Relaxed structures: NpOI

In NpOI, a fraction x of the I atoms was replaced by Br. Every composition used one cell of 12 atoms with 4 of these sites, and the atoms and the lattice relaxed.

NpOI (P4/nmm), spin-polarized, relaxed in rev-vdW-DF2 (VASP):
{"group": "P4/nmm", "origin": 2, "cell": {"a": 3.98, "c": 9.047}, "sites": [["I", "2c", 0.25, 0.25, 0.3298], ["Np", "2c", 0.25, 0.25, 0.8713], ["O", "2a", 0.25, 0.75, 0]]}

NpOBr (P4/nmm), spin-polarized, relaxed in rev-vdW-DF2 (VASP):
{"group": "P4/nmm", "origin": 2, "cell": {"a": 3.986, "c": 7.309}, "sites": [["Br", "2c", 0.25, 0.25, 0.3604], ["Np", "2c", 0.25, 0.25, 0.8393], ["O", "2a", 0.25, 0.75, 0]]}
